Relaxed structures: ZrZn

In ZrZn, every Zr atom was replaced by Sc or La. Each began in the structure of ZrZn, and the atoms and the lattice relaxed within its symmetry.

ZrZn (Pm-3m), relaxed in PBEsol (VASP):
{"group": "Pm-3m", "cell": {"a": 3.294}, "sites": [["Zn", "1a", 0, 0, 0], ["Zr", "1b", 0.5, 0.5, 0.5]]}

ZrZn (Pm-3m), relaxed in LDA (GPAW):
{"group": "Pm-3m", "cell": {"a": 3.255}, "sites": [["Zn", "1a", 0, 0, 0], ["Zr", "1b", 0.5, 0.5, 0.5]]}

ScZn (Pm-3m), relaxed in PBEsol (VASP):
{"group": "Pm-3m", "cell": {"a": 3.303}, "sites": [["Sc", "1b", 0.5, 0.5, 0.5], ["Zn", "1a", 0, 0, 0]]}

ScZn (Pm-3m), relaxed in LDA (GPAW):
{"group": "Pm-3m", "cell": {"a": 3.255}, "sites": [["Sc", "1b", 0.5, 0.5, 0.5], ["Zn", "1a", 0, 0, 0]]}

LaZn (Pm-3m), relaxed in LDA (GPAW):
{"group": "Pm-3m", "cell": {"a": 3.646}, "sites": [["La", "1b", 0.5, 0.5, 0.5], ["Zn", "1a", 0, 0, 0]]}
